Relaxed structures: WMo3Te8

A uniaxial stress strained WMo3Te8 along [100]. Positive strain is tensile. Indices refer to the conventional cell of the ordered crystal (Pmm2). On the hexagonal axes of the simpler crystal in which Mo and W aren't told apart, [100] is of the type <11-20>. The atoms and the rest of the lattice relaxed, so that the only stress is the imposed one.

WMo3Te8 (Pmm2), +2% uniaxial strain along [100], relaxed in rev-vdW-DF2 (VASP):
{"group": "Pmm2", "cell": {"a": 3.605, "b": 14.012, "c": 6.096}, "sites": [["Mo", "1a", 0, 0, 0.3333], ["Mo", "1b", 0, 0.5, 0.6673], ["Mo", "1c", 0.5, 0, 0.8332], ["Te", "2g", 0, 0.1288, 0.6686], ["Te", "2g", 0, 0.371, 0.332], ["Te", "2h", 0.5, 0.1288, 0.1685], ["Te", "2h", 0.5, 0.3709, 0.8309], ["W", "1d", 0.5, 0.5, 0.1661]]}

WMo3Te8 (Pmm2), +2% uniaxial strain along [100], other dimensions held, relaxed in rev-vdW-DF2 (VASP):
{"group": "Pmm2", "cell": {"a": 3.605, "b": 14.072, "c": 6.123}, "sites": [["Mo", "1a", 0, 0, 0.3334], ["Mo", "1b", 0, 0.5, 0.6673], ["Mo", "1c", 0.5, 0, 0.8334], ["Te", "2g", 0, 0.1281, 0.6683], ["Te", "2g", 0, 0.3717, 0.3322], ["Te", "2h", 0.5, 0.1282, 0.1683], ["Te", "2h", 0.5, 0.3716, 0.8312], ["W", "1d", 0.5, 0.5, 0.1659]]}
